Relaxed structures from a DFT study of P on O's site in In2O3 (Ia-3)

They can include metastable forms and reference structures, such as a clean host or a free molecule. Learned potentials proposed many of the starting structures, and made any amorphous part.

A periodic cell (In64O95P, charge +3), relaxed in r2SCAN:
160
Lattice="-10.1568 -10.1568 0 -10.1568 0 -10.1568 0 -10.1568 -10.1568" pbc="T T T"
In -10.156 -10.128 -20.253
O -11.583 -11.508 -19.379
O -16.581 -16.178 -18.852
O -14.27 -13.77 -18.946
In -13.052 -15.199 -17.753
In -12.38 -10.226 -17.818
In -15.246 -12.662 -17.405
In -10.131 -7.544 -17.412
O -8.633 -9.001 -16.826
O -11.127 -11.627 -16.665
O -16.075 -18.894 -16.632
O -14.28 -16.603 -16.556
O -16.581 -14.215 -16.63
O -13.878 -11.075 -16.629
O -18.9 -16.507 -16.166
O -13.784 -13.839 -16.184
In -9.231 -10.878 -15.977
O -11.463 -8.819 -15.769
In -17.576 -17.961 -15.454
In -12.735 -17.402 -15.207
In -15.211 -15.154 -15.21
In -10.182 -15.198 -15.237
In -17.79 -12.982 -15.201
In -12.682 -12.291 -15.244
In -5.157 -10.169 -15.212
P -10.646 -9.48 -14.521
O -16.631 -16.523 -14.279
O -13.928 -18.943 -14.246
O -11.524 -13.72 -14.209
O -13.85 -8.761 -14.249
O -8.575 -11.68 -14.094
O -11.155 -16.59 -13.868
O -16.218 -13.771 -13.878
O -14.206 -11.553 -13.878
O -11.5 -10.727 -13.914
O -6.681 -9.118 -13.902
O -11.13 -6.399 -13.907
O -13.899 -16.158 -13.788
O -8.797 -14.369 -13.8
O -18.99 -14.211 -13.791
In -15.264 -17.727 -13.025
In -10.04 -12.808 -12.945
In -17.474 -15.208 -12.693
In -12.365 -15.205 -12.661
In -2.918 -10.114 -12.664
In -12.365 -5.028 -12.683
In -7.904 -10.26 -12.626
In -13.144 -10.095 -12.631
In -10.299 -7.668 -12.412
In -10.186 -17.74 -12.318
In -15.243 -12.686 -12.345
In -5.072 -12.695 -12.313
O -13.905 -14.246 -11.56
O -16.584 -11.113 -11.574
O -8.867 -6.11 -11.649
O -11.525 -19.317 -11.497
O -8.839 -16.183 -11.543
O -11.138 -13.807 -11.458
O -6.392 -11.134 -11.534
O -11.573 -9.237 -11.482
O -14.296 -8.675 -11.473
O -4.158 -8.707 -11.483
O -6.093 -6.481 -11.511
O -11.123 -3.644 -11.49
O -19.354 -11.551 -11.428
O -9.2 -11.597 -11.442
O -8.784 -8.833 -11.317
O -11.621 -6.44 -11.162
O -11.602 -16.561 -11.081
O -16.683 -13.888 -11.123
O -6.522 -13.877 -11.098
O -13.821 -11.495 -11.119
O -3.661 -11.474 -11.111
In -17.783 -12.355 -10.155
In -15.213 -10.143 -10.183
In -7.66 -7.289 -10.206
In -10.17 -5.13 -10.21
In -5.106 -5.07 -10.157
In -12.717 -2.881 -10.173
In -7.634 -17.385 -10.136
In -10.179 -15.222 -10.109
In -5.09 -15.201 -10.122
In -12.72 -13.029 -10.118
In -7.611 -12.353 -10.084
In -10.187 -10.154 -10.122
In -5.085 -10.142 -10.121
In -12.7 -7.942 -10.115
In -2.57 -7.942 -10.123
O -16.586 -8.744 -9.266
O -8.762 -13.863 -9.152
O -11.614 -11.49 -9.151
O -6.56 -8.809 -9.209
O -13.793 -6.374 -9.181
O -3.69 -6.414 -9.176
O -8.741 -3.761 -9.211
O -9.184 -16.62 -8.787
O -14.294 -13.81 -8.809
O -16.189 -11.582 -8.839
O -6.061 -11.548 -8.774
O -11.129 -8.722 -8.78
O -9.205 -6.517 -8.842
O -6.451 -6.045 -8.754
O -11.524 -4.166 -8.786
O -11.516 -14.254 -8.691
O -8.836 -11.092 -8.711
O -13.895 -9.18 -8.724
O -3.753 -9.174 -8.706
O -1.006 -8.752 -8.638
O -8.843 -0.959 -8.57
In -10.211 -2.649 -8.075
In -15.172 -7.555 -7.99
In -5.128 -7.596 -7.962
In -10.194 -12.659 -7.925
In -17.282 -10.064 -7.785
In -7.952 -15.162 -7.607
In -12.392 -10.14 -7.582
In -7.308 -10.121 -7.585
In -7.97 -5.08 -7.641
In -2.905 -5.075 -7.618
In -10.18 -7.591 -7.257
In -5.1 -2.548 -7.284
O -13.999 -11.129 -6.489
O -8.85 -9.15 -6.461
O -1.362 -6.093 -6.493
O -11.509 -6.002 -6.477
O -6.402 -4.121 -6.516
O -9.2 -13.759 -6.398
O -11.18 -11.539 -6.384
O -6.077 -8.7 -6.414
O -4.118 -6.499 -6.416
O -9.183 -3.517 -6.378
O -8.746 -6.357 -6.061
O -6.502 -11.457 -6.015
O -11.635 -8.779 -6.014
O -3.668 -3.728 -6.039
O -6.778 -1.271 -6.048
In -10.186 -15.148 -5.07
In -12.745 -12.318 -5.055
In -5.101 -10.112 -5.056
In -7.651 -7.927 -5.06
In -5.06 -5.095 -5.069
In -10.199 -10.112 -5.038
In -2.6 -7.173 -5.021
In -7.508 -3.062 -5.008
O -8.77 -11.45 -4.069
O -6.515 -6.405 -4.104
O -1.456 -3.676 -4.094
O -9.218 -8.684 -3.696
O -5.987 -3.704 -3.686
O -4.186 -1.386 -3.722
O -11.55 -11.08 -3.617
O -6.447 -9.164 -3.631
O -3.759 -6.01 -3.606
In -10.179 -12.644 -2.85
In -5.117 -7.589 -2.86
In -7.982 -10.121 -2.504
In -7.261 -5.109 -2.486
O -3.751 -4.095 -1.399
O -6.052 -6.48 -1.303
O -8.759 -8.795 -0.906

A periodic cell (In64O95P, charge +2, atomic moments summing to 0.6 μB), relaxed in r2SCAN:
160
Lattice="-10.1568 -10.1568 0 -10.1568 0 -10.1568 0 -10.1568 -10.1568" pbc="T T T"
O -11.567 -11.503 -19.377
O -14.267 -13.819 -18.978
O -16.569 -16.218 -18.912
In -12.387 -10.189 -17.858
In -13.037 -15.236 -17.77
In -10.176 -7.617 -17.529
In -15.237 -12.701 -17.438
O -16.572 -14.274 -16.675
O -13.902 -11.131 -16.681
O -8.789 -9.163 -16.704
O -16.156 -18.907 -16.621
O -14.273 -16.661 -16.587
O -11.159 -11.607 -16.616
O -11.644 -8.826 -16.354
O -18.907 -16.538 -16.288
O -13.81 -13.896 -16.213
In -17.654 -18.024 -15.428
In -10.203 -10.208 -15.377
In -12.71 -17.438 -15.241
In -15.216 -15.218 -15.241
In -10.161 -15.216 -15.237
In -17.759 -13.045 -15.242
In -12.72 -12.356 -15.242
In -5.11 -10.176 -15.237
O -13.884 -18.978 -14.282
O -16.643 -16.559 -14.297
O -11.584 -13.877 -14.273
O -13.805 -8.825 -14.286
O -8.746 -11.361 -14.249
O -10.989 -6.786 -14.202
P -9.868 -7.958 -14.089
O -11.128 -16.652 -13.917
O -19.005 -14.326 -13.852
O -16.218 -13.815 -13.9
O -14.264 -11.579 -13.901
O -6.613 -9.135 -13.855
O -13.896 -16.212 -13.817
O -8.81 -14.196 -13.811
O -11.498 -11.105 -13.84
In -15.256 -17.767 -13.051
In -10.178 -12.67 -13.041
In -17.445 -15.236 -12.706
In -12.356 -15.23 -12.713
In -13.028 -10.156 -12.7
In -2.892 -10.164 -12.717
In -12.389 -5.048 -12.666
In -7.895 -10.239 -12.609
In -10.156 -17.776 -12.388
In -15.239 -12.694 -12.367
In -5.065 -12.711 -12.349
In -10.084 -7.63 -11.756
O -11.509 -19.342 -11.636
O -8.81 -16.205 -11.625
O -13.899 -14.26 -11.602
O -6.373 -11.158 -11.563
O -16.572 -11.127 -11.597
O -11.132 -13.794 -11.511
O -19.34 -11.602 -11.515
O -9.171 -11.605 -11.48
O -11.502 -9.252 -11.462
O -14.249 -8.733 -11.514
O -4.138 -8.743 -11.526
O -6.055 -6.498 -11.514
O -11.136 -3.66 -11.5
O -8.77 -5.969 -11.43
O -11.579 -16.572 -11.159
O -16.669 -13.895 -11.143
O -6.501 -13.905 -11.13
O -13.804 -11.494 -11.142
O -3.643 -11.501 -11.134
O -11.627 -6.381 -11.124
O -8.598 -8.92 -11.012
In -7.611 -17.441 -10.201
In -15.233 -15.217 -10.178
In -10.157 -15.237 -10.198
In -12.704 -13.04 -10.176
In -17.767 -12.348 -10.173
In -15.234 -10.167 -10.177
In -5.06 -10.164 -10.15
In -2.546 -7.95 -10.206
In -7.592 -12.385 -10.127
In -10.158 -10.246 -10.08
In -12.739 -7.995 -10.118
In -7.533 -7.24 -10.082
In -10.144 -4.994 -10.092
In -12.708 -2.875 -10.147
O -8.745 -13.903 -9.214
O -11.612 -11.515 -9.152
O -16.646 -8.812 -9.216
O -6.478 -8.82 -9.168
O -13.796 -6.416 -9.197
O -3.661 -6.418 -9.22
O -8.701 -3.714 -9.148
O -9.175 -16.656 -8.866
O -0.973 -8.739 -8.893
O -11.497 -14.274 -8.76
O -14.274 -13.795 -8.833
O -16.202 -11.584 -8.829
O -6.041 -11.58 -8.817
O -3.737 -9.173 -8.768
O -11.111 -8.727 -8.813
O -9.194 -6.508 -8.807
O -8.822 -0.953 -8.76
O -8.803 -11.167 -8.702
O -13.902 -9.208 -8.725
O -6.395 -6.014 -8.708
O -11.5 -4.084 -8.714
In -10.181 -12.71 -7.971
In -15.218 -7.612 -7.993
In -5.073 -7.622 -7.975
In -10.134 -2.52 -7.97
In -7.938 -15.211 -7.683
In -17.425 -10.162 -7.669
In -2.9 -5.059 -7.667
In -12.369 -10.162 -7.59
In -7.269 -10.157 -7.607
In -7.95 -5.066 -7.585
In -10.157 -7.618 -7.255
In -5.085 -2.536 -7.284
O -1.363 -6.045 -6.563
O -9.154 -13.77 -6.463
O -13.913 -11.136 -6.495
O -8.815 -9.187 -6.506
O -4.157 -6.459 -6.464
O -11.498 -6.05 -6.507
O -6.418 -4.08 -6.488
O -11.137 -11.608 -6.407
O -6.034 -8.728 -6.418
O -9.188 -3.62 -6.401
O -6.503 -11.502 -6.051
O -3.643 -3.74 -6.058
O -6.532 -1.323 -6.056
O -11.594 -8.831 -6.034
O -8.725 -6.403 -6.032
In -10.178 -15.146 -5.231
In -2.652 -7.332 -5.249
In -12.709 -12.369 -5.078
In -10.154 -10.177 -5.083
In -5.086 -10.169 -5.084
In -7.607 -7.955 -5.08
In -5.069 -5.052 -5.078
In -7.624 -2.845 -5.07
O -8.736 -11.526 -4.114
O -6.459 -6.408 -4.119
O -1.435 -3.838 -4.109
O -9.186 -8.746 -3.761
O -11.512 -11.185 -3.661
O -6.413 -9.181 -3.658
O -3.623 -6.078 -3.702
O -6.042 -3.641 -3.739
O -4.133 -1.424 -3.742
In -10.145 -12.725 -2.89
In -5.061 -7.619 -2.896
In -7.956 -10.164 -2.559
In -7.273 -5.071 -2.556
O -6.027 -6.5 -1.363
O -3.751 -4.111 -1.42
O -8.732 -8.82 -1.003
In -10.16 -10.158 -0.052
In -5.083 -5.084 -0.002

A periodic cell (In64O95P, charge +5), relaxed in r2SCAN:
160
Lattice="-10.1568 -10.1568 0 -10.1568 0 -10.1568 0 -10.1568 -10.1568" pbc="T T T"
O -11.547 -11.545 -19.423
O -14.271 -13.823 -18.951
O -16.544 -16.232 -18.89
In -12.512 -10.362 -17.981
In -13.031 -15.246 -17.753
In -10.166 -7.626 -17.505
In -15.245 -12.699 -17.427
O -11.213 -11.538 -16.682
O -16.079 -18.973 -16.639
O -14.276 -16.668 -16.567
O -16.577 -14.275 -16.645
O -13.911 -11.121 -16.649
O -8.746 -9.138 -16.585
O -13.813 -13.882 -16.206
O -11.05 -8.522 -15.452
O -9.182 -6.776 -15.479
In -17.464 -18.137 -15.372
In -10.021 -10.486 -15.405
In -12.702 -17.454 -15.225
In -15.19 -15.214 -15.223
In -10.169 -15.235 -15.217
In -17.764 -13.031 -15.209
In -12.73 -12.37 -15.207
P -10.071 -7.686 -14.517
O -16.66 -16.557 -14.336
O -13.796 -8.826 -14.337
O -13.864 -18.989 -14.246
O -11.587 -13.884 -14.25
O -8.653 -11.434 -14.208
O -11.134 -16.662 -13.864
O -19.04 -14.282 -13.863
O -16.217 -13.821 -13.898
O -14.26 -11.565 -13.899
O -11.429 -11.117 -13.872
O -11.047 -6.634 -13.871
O -13.894 -16.217 -13.802
O -8.819 -14.235 -13.782
O -6.542 -9.17 -13.815
In -15.22 -17.756 -13.019
In -10.178 -12.726 -12.99
In -17.465 -15.22 -12.722
In -12.362 -15.249 -12.68
In -13.012 -10.166 -12.73
In -2.879 -10.165 -12.657
In -7.881 -10.243 -12.607
In -12.421 -5.026 -12.608
In -15.237 -12.697 -12.36
In -10.162 -17.779 -12.329
In -5.075 -12.709 -12.322
In -10.169 -7.608 -11.921
O -13.909 -14.273 -11.589
O -6.378 -11.158 -11.554
O -16.566 -11.125 -11.589
O -11.478 -9.222 -11.559
O -11.515 -19.341 -11.497
O -8.813 -16.215 -11.5
O -11.149 -13.823 -11.468
O -19.326 -11.581 -11.471
O -9.178 -11.593 -11.486
O -14.23 -8.746 -11.538
O -4.137 -8.736 -11.492
O -6.086 -6.489 -11.54
O -8.833 -6.018 -11.546
O -11.134 -3.661 -11.486
O -16.687 -13.899 -11.154
O -13.781 -11.499 -11.159
O -8.667 -8.858 -11.18
O -11.574 -16.593 -11.075
O -6.508 -13.91 -11.089
O -3.655 -11.494 -11.089
O -11.65 -6.379 -11.095
In -7.579 -17.457 -10.157
In -15.259 -15.22 -10.18
In -12.719 -13.048 -10.158
In -17.756 -12.356 -10.162
In -15.212 -10.181 -10.184
In -2.589 -7.947 -10.157
In -10.183 -15.242 -10.143
In -7.593 -12.35 -10.137
In -20.295 -10.165 -10.149
In -10.167 -10.225 -10.117
In -5.1 -10.153 -10.149
In -12.733 -7.999 -10.128
In -7.583 -7.244 -10.136
In -15.225 -5.093 -10.145
In -10.154 -5.024 -10.103
In -12.724 -2.905 -10.145
O -8.773 -13.862 -9.254
O -11.605 -11.523 -9.164
O -16.625 -8.824 -9.187
O -6.543 -8.821 -9.193
O -13.787 -6.421 -9.185
O -3.695 -6.426 -9.186
O -8.708 -3.727 -9.161
O -14.279 -13.807 -8.831
O -16.19 -11.604 -8.833
O -6.054 -11.573 -8.796
O -11.107 -8.744 -8.837
O -9.201 -6.511 -8.832
O -11.493 -14.304 -8.689
O -8.818 -11.146 -8.716
O -13.88 -9.23 -8.744
O -3.787 -9.17 -8.742
O -6.434 -6.017 -8.741
O -11.505 -4.099 -8.707
O -8.828 -0.943 -8.686
O -9.099 -16.607 -8.633
O -1.064 -8.816 -8.629
In -10.187 -12.693 -7.974
In -15.164 -7.632 -7.993
In -5.149 -7.608 -7.975
In -10.134 -2.563 -7.989
In -7.825 -15.051 -7.807
In -17.374 -10.196 -7.66
In -2.934 -5.068 -7.653
In -12.349 -10.176 -7.598
In -7.298 -10.15 -7.596
In -7.968 -5.074 -7.594
In -10.162 -7.622 -7.266
In -5.077 -2.553 -7.281
O -9.136 -13.899 -6.504
O -13.892 -11.156 -6.501
O -8.829 -9.178 -6.48
O -4.204 -6.452 -6.455
O -11.499 -6.063 -6.484
O -1.39 -6.135 -6.462
O -6.426 -4.098 -6.497
O -11.11 -11.642 -6.379
O -6.06 -8.728 -6.413
O -9.208 -3.591 -6.375
O -6.515 -11.514 -6.047
O -11.6 -8.844 -6.045
O -8.734 -6.395 -6.043
O -3.641 -3.759 -6.035
O -6.519 -1.339 -6.034
In -10.312 -14.971 -5.192
In -12.723 -12.34 -5.061
In -10.159 -10.158 -5.059
In -5.126 -10.166 -5.072
In -7.629 -7.942 -5.063
In -2.781 -7.217 -5.141
In -5.114 -5.032 -5.051
In -7.592 -2.907 -5.059
In -5.049 -0.071 -5.055
O -8.743 -11.513 -4.095
O -6.488 -6.407 -4.085
O -1.515 -3.773 -4.046
O -9.187 -8.738 -3.704
O -6.056 -3.646 -3.701
O -4.113 -1.44 -3.701
O -11.507 -11.143 -3.628
O -6.42 -9.179 -3.644
O -3.691 -6.04 -3.633
In -5.103 -7.632 -2.862
In -10.155 -12.673 -2.838
In -7.957 -10.154 -2.527
In -7.291 -5.078 -2.5
O -3.775 -4.099 -1.39
O -6.036 -6.509 -1.328
O -8.751 -8.811 -0.919

A periodic cell (In64O95P, charge +4, atomic moments summing to 0.7 μB), relaxed in r2SCAN:
160
Lattice="-10.1568 -10.1568 0 -10.1568 0 -10.1568 0 -10.1568 -10.1568" pbc="T T T"
In -10.153 -10.131 -20.255
O -11.584 -11.519 -19.391
O -14.274 -13.777 -18.956
O -16.579 -16.182 -18.862
In -13.062 -15.214 -17.76
In -12.403 -10.242 -17.845
In -15.262 -12.673 -17.422
In -10.112 -7.566 -17.424
O -11.144 -11.617 -16.666
O -8.675 -9.072 -16.722
O -16.089 -18.894 -16.635
O -14.277 -16.618 -16.557
O -16.583 -14.227 -16.632
O -13.888 -11.091 -16.641
O -18.89 -16.54 -16.18
O -13.797 -13.857 -16.2
In -9.186 -11.036 -16.133
O -11.471 -8.896 -15.796
In -17.576 -17.977 -15.43
In -12.709 -12.321 -15.264
In -12.722 -17.404 -15.213
In -15.215 -15.167 -15.215
In -10.177 -15.189 -15.242
In -17.791 -12.99 -15.207
In -5.134 -10.169 -15.217
P -10.693 -9.518 -14.559
O -13.911 -18.947 -14.252
O -16.629 -16.53 -14.272
O -13.836 -8.773 -14.263
O -11.526 -13.721 -14.222
O -8.656 -11.616 -14.169
O -11.487 -10.752 -13.958
O -11.142 -16.585 -13.876
O -16.21 -13.77 -13.884
O -14.197 -11.553 -13.883
O -6.657 -9.129 -13.901
O -11.089 -6.495 -13.9
O -13.892 -16.162 -13.795
O -8.784 -14.341 -13.803
O -18.983 -14.23 -13.794
In -15.248 -17.729 -13.024
In -10.048 -12.808 -12.958
In -17.452 -15.2 -12.693
In -12.362 -15.211 -12.665
In -7.902 -10.262 -12.654
In -2.907 -10.124 -12.671
In -12.358 -5.038 -12.687
In -13.155 -10.1 -12.638
In -10.183 -17.747 -12.327
In -15.237 -12.69 -12.346
In -5.063 -12.697 -12.316
In -10.266 -7.6 -12.323
O -8.835 -16.188 -11.554
O -13.897 -14.246 -11.563
O -16.576 -11.115 -11.574
O -6.398 -11.14 -11.555
O -11.545 -9.217 -11.557
O -8.847 -6.077 -11.623
O -11.519 -19.325 -11.501
O -11.132 -13.809 -11.466
O -9.192 -11.589 -11.478
O -14.287 -8.68 -11.477
O -4.15 -8.713 -11.491
O -6.08 -6.481 -11.512
O -11.12 -3.647 -11.494
O -19.343 -11.561 -11.409
O -8.778 -8.817 -11.351
O -11.597 -16.566 -11.088
O -16.672 -13.888 -11.119
O -6.518 -13.881 -11.107
O -13.809 -11.493 -11.124
O -3.662 -11.476 -11.117
O -11.624 -6.419 -11.138
In -7.628 -17.388 -10.15
In -15.209 -10.149 -10.183
In -7.638 -7.278 -10.199
In -10.161 -5.111 -10.196
In -5.092 -5.071 -10.157
In -12.728 -2.89 -10.187
In -10.174 -15.229 -10.118
In -5.089 -15.207 -10.132
In -12.712 -13.036 -10.122
In -17.768 -12.359 -10.15
In -7.61 -12.359 -10.098
In -10.186 -10.16 -10.145
In -5.091 -10.143 -10.137
In -12.704 -7.948 -10.123
In -2.567 -7.944 -10.133
O -16.587 -8.747 -9.267
O -8.76 -13.869 -9.162
O -11.605 -11.491 -9.167
O -6.561 -8.811 -9.219
O -13.795 -6.382 -9.188
O -3.681 -6.419 -9.175
O -8.737 -3.752 -9.197
O -9.178 -16.635 -8.794
O -14.282 -13.813 -8.811
O -16.193 -11.579 -8.834
O -6.065 -11.548 -8.79
O -11.123 -8.723 -8.812
O -9.194 -6.512 -8.843
O -6.438 -6.042 -8.751
O -11.538 -4.178 -8.794
O -11.507 -14.266 -8.691
O -8.838 -11.094 -8.733
O -13.892 -9.185 -8.729
O -3.757 -9.178 -8.721
O -1.002 -8.768 -8.636
O -8.855 -0.954 -8.501
In -10.246 -2.67 -8.099
In -15.171 -7.556 -7.995
In -5.123 -7.603 -7.966
In -10.186 -12.666 -7.931
In -17.266 -10.049 -7.778
In -7.949 -15.169 -7.616
In -12.384 -10.146 -7.591
In -7.312 -10.123 -7.597
In -7.954 -5.075 -7.64
In -2.892 -5.086 -7.619
In -10.179 -7.589 -7.269
In -5.089 -2.556 -7.29
O -13.991 -11.137 -6.496
O -8.849 -9.143 -6.471
O -1.353 -6.134 -6.478
O -11.501 -5.995 -6.486
O -6.399 -4.119 -6.51
O -9.201 -13.781 -6.402
O -11.174 -11.548 -6.391
O -6.076 -8.704 -6.421
O -4.111 -6.509 -6.419
O -9.179 -3.442 -6.369
O -8.742 -6.335 -6.065
O -6.51 -11.463 -6.028
O -11.625 -8.781 -6.032
O -3.657 -3.741 -6.043
O -6.77 -1.282 -6.048
In -10.167 -15.181 -5.068
In -12.731 -12.337 -5.058
In -5.108 -10.121 -5.068
In -7.649 -7.926 -5.067
In -5.051 -5.102 -5.075
In -10.192 -10.119 -5.045
In -2.603 -7.189 -5.03
In -7.482 -3.059 -4.986
O -8.765 -11.46 -4.064
O -6.507 -6.406 -4.111
O -1.443 -3.72 -4.1
O -9.21 -8.692 -3.702
O -5.972 -3.711 -3.684
O -4.174 -1.397 -3.731
O -11.54 -11.104 -3.623
O -6.438 -9.169 -3.637
O -3.738 -6.024 -3.615
In -10.167 -12.657 -2.85
In -5.114 -7.596 -2.868
In -7.975 -10.125 -2.505
In -7.255 -5.115 -2.488
O -3.749 -4.105 -1.412
O -6.045 -6.489 -1.313
O -8.755 -8.803 -0.906

A periodic cell (In32O47P, charge +3), relaxed in r2SCAN:
80
Lattice="0 0 -10.1568 0 10.1568 0 10.1568 0 0" pbc="T T T"
In 7.624 7.283 -10.154
In 0.028 10.089 -10.154
In 2.659 2.883 -10.086
In 0.001 5.152 -10.073
O 3.721 1.327 -9.186
O 6.558 3.731 -9.233
O 1.442 6.483 -9.197
O 8.761 8.798 -9.187
O 9.247 1.433 -8.923
O 6.463 0.947 -8.789
O 6.067 6.496 -8.831
O 4.141 8.722 -8.824
O 3.822 4.122 -8.739
O 8.842 6.072 -8.696
O 1.362 9.185 -8.715
O 1.077 3.708 -8.58
In 5.168 2.518 -8.04
In 0.026 7.636 -7.951
In 2.343 5.245 -7.765
In 2.92 10.132 -7.652
In 7.934 10.087 -7.689
In 7.276 5.088 -7.65
In 10.079 2.492 -7.333
In 5.109 7.608 -7.291
O 1.442 1.074 -6.518
O 4.279 1.347 -6.492
O 5.985 3.698 -6.483
O 8.824 4.1 -6.519
O 3.757 6.06 -6.49
O 1.028 6.407 -6.45
O 6.432 9.144 -6.518
O 9.216 8.692 -6.403
O 8.606 1.314 -6.226
O 6.534 6.404 -6.054
O 3.635 8.801 -6.053
In 2.854 2.193 -5.274
In 7.41 2.787 -5.249
O 0.986 3.32 -5.179
In 10.022 5.244 -5.17
In 10.099 0.004 -5.142
In 5.121 5.133 -5.054
In 7.601 7.946 -5.075
In 5.08 10.056 -5.072
In 2.541 7.291 -5.049
O 3.684 3.753 -4.185
O 6.412 1.299 -4.132
P 0.176 2.406 -4.102
O 8.675 6.356 -4.058
O 1.408 8.923 -4.103
O 9.018 3.319 -3.904
O 3.589 0.99 -3.694
O 6.455 4.09 -3.675
O 1.286 6.054 -3.667
O 4.084 6.503 -3.727
O 6.049 8.702 -3.737
O 8.807 9.152 -3.671
In 5.085 2.541 -2.879
In 10.135 7.628 -2.853
In 7.298 10.152 -2.551
In 2.863 5.085 -2.533
In 7.917 5.068 -2.494
In 2.285 10.047 -2.485
In 5.111 7.589 -2.195
In 0.149 2.568 -1.722
O 8.882 0.948 -1.428
O 6.074 1.414 -1.376
O 4.122 3.656 -1.38
O 6.424 6.049 -1.426
O 3.815 9.157 -1.426
O 9.185 6.497 -1.328
O 1.013 8.701 -1.336
O 1.43 4.193 -1.172
O 8.767 3.776 -0.959
O 3.669 6.405 -0.967
O 6.551 8.812 -0.988
O 1.584 1.259 -0.936
In 7.624 2.168 -0.04
In 5.12 5.078 -0.037
In 2.6 7.963 -0.001
In 5.132 10.128 -0.016

A periodic cell (In64O95P, charge +3), relaxed in r2SCAN:
160
Lattice="-10.1568 -10.1568 0 -10.1568 0 -10.1568 0 -10.1568 -10.1568" pbc="T T T"
O -11.579 -11.508 -19.353
O -14.282 -13.831 -18.957
O -16.547 -16.228 -18.895
In -12.421 -10.209 -17.851
In -13.037 -15.24 -17.753
In -10.276 -7.662 -17.512
In -15.234 -12.693 -17.427
O -16.582 -14.286 -16.653
O -13.923 -11.136 -16.66
O -8.748 -9.057 -16.683
O -16.07 -18.967 -16.646
O -14.282 -16.664 -16.577
O -11.151 -11.557 -16.579
O -11.731 -8.809 -16.375
O -13.816 -13.89 -16.2
In -17.496 -18.121 -15.423
In -10.253 -10.132 -15.298
O -9.201 -6.836 -15.317
In -12.71 -17.45 -15.226
In -15.196 -15.213 -15.221
In -10.173 -15.225 -15.212
In -17.784 -13.061 -15.216
In -12.723 -12.349 -15.224
In -15.283 -10.19 -15.218
O -13.885 -18.989 -14.267
O -16.654 -16.565 -14.341
O -11.599 -13.882 -14.256
O -8.773 -11.345 -14.252
O -13.868 -8.844 -14.269
P -10.013 -7.746 -14.243
O -11.326 -6.838 -14.055
O -11.138 -16.659 -13.881
O -16.239 -13.832 -13.892
O -14.285 -11.591 -13.888
O -13.897 -16.218 -13.802
O -19.057 -14.322 -13.841
O -8.835 -14.202 -13.772
O -11.524 -11.109 -13.809
O -6.584 -9.156 -13.837
In -15.24 -17.764 -13.033
In -10.201 -12.672 -13.024
In -17.464 -15.229 -12.705
In -12.36 -15.232 -12.69
In -2.897 -10.173 -12.693
In -13.046 -10.148 -12.687
In -7.904 -10.253 -12.619
In -12.435 -5.096 -12.632
In -10.165 -17.781 -12.352
In -15.252 -12.696 -12.353
In -5.076 -12.721 -12.329
In -10.045 -7.577 -11.846
O -11.52 -19.346 -11.616
O -13.91 -14.264 -11.592
O -6.379 -11.154 -11.564
O -16.585 -11.126 -11.577
O -8.824 -16.212 -11.508
O -11.141 -13.803 -11.482
O -19.349 -11.598 -11.488
O -9.182 -11.597 -11.479
O -11.46 -9.208 -11.525
O -14.248 -8.724 -11.499
O -4.149 -8.75 -11.512
O -6.068 -6.493 -11.532
O -11.16 -3.671 -11.478
O -8.755 -5.935 -11.397
O -11.583 -16.577 -11.115
O -16.68 -13.893 -11.138
O -6.512 -13.909 -11.093
O -13.808 -11.493 -11.134
O -3.655 -11.506 -11.113
O -8.605 -8.895 -11.07
O -11.597 -6.378 -11.096
In -15.247 -15.217 -10.172
In -12.714 -13.037 -10.166
In -15.231 -10.172 -10.168
In -2.575 -7.958 -10.197
In -15.227 -5.098 -10.158
In -7.613 -17.458 -10.146
In -10.192 -15.247 -10.146
In -17.775 -12.353 -10.15
In -7.598 -12.351 -10.142
In -10.16 -10.221 -10.101
In -5.075 -10.167 -10.138
In -12.704 -7.995 -10.131
In -7.548 -7.237 -10.079
In -10.157 -4.991 -10.062
In -12.718 -2.881 -10.125
O -8.772 -13.867 -9.247
O -11.604 -11.514 -9.157
O -16.633 -8.813 -9.191
O -6.508 -8.826 -9.167
O -13.776 -6.42 -9.198
O -3.675 -6.421 -9.205
O -8.718 -3.699 -9.12
O -0.993 -8.74 -8.903
O -14.28 -13.797 -8.827
O -16.206 -11.587 -8.817
O -6.057 -11.582 -8.802
O -3.761 -9.176 -8.755
O -11.1 -8.737 -8.815
O -9.192 -6.497 -8.774
O -11.506 -14.278 -8.725
O -8.817 -11.162 -8.699
O -13.875 -9.221 -8.738
O -6.408 -6.012 -8.709
O -11.508 -4.075 -8.68
O -8.835 -0.939 -8.726
O -9.124 -16.613 -8.617
In -10.187 -12.71 -7.966
In -15.166 -7.628 -8.005
In -5.105 -7.626 -7.971
In -10.145 -2.51 -7.928
In -7.851 -15.076 -7.796
In -17.426 -10.173 -7.66
In -2.925 -5.061 -7.651
In -12.355 -10.178 -7.593
In -7.289 -10.157 -7.592
In -7.967 -5.07 -7.567
In -5.099 -2.549 -7.276
In -10.167 -7.625 -7.242
O -9.154 -13.927 -6.477
O -13.897 -11.16 -6.5
O -8.831 -9.194 -6.482
O -4.206 -6.437 -6.468
O -11.511 -6.064 -6.481
O -1.356 -6.045 -6.526
O -6.442 -4.075 -6.472
O -11.116 -11.65 -6.385
O -6.052 -8.736 -6.404
O -9.207 -3.626 -6.372
O -6.534 -11.528 -6.045
O -11.606 -8.851 -6.031
O -8.747 -6.409 -6.008
O -3.66 -3.75 -6.04
O -6.54 -1.321 -6.037
In -10.319 -15.069 -5.172
In -2.777 -7.351 -5.243
In -12.727 -12.369 -5.065
In -10.165 -10.179 -5.06
In -7.63 -7.957 -5.06
In -7.652 -2.839 -5.051
In -5.069 -0.067 -5.07
In -5.12 -5.038 -5.048
O -8.757 -11.543 -4.096
O -6.518 -6.404 -4.084
O -1.512 -3.812 -4.042
O -11.523 -11.179 -3.651
O -9.205 -8.755 -3.725
O -3.736 -6.055 -3.671
O -6.085 -3.625 -3.711
O -4.13 -1.442 -3.719
O -6.446 -9.189 -3.642
In -5.108 -7.623 -2.87
In -10.177 -12.711 -2.843
In -7.973 -10.167 -2.533
In -7.306 -5.068 -2.511
O -3.764 -4.112 -1.396
O -6.06 -6.509 -1.331
O -8.745 -8.816 -0.957
In -0.019 -0.013 -0.033
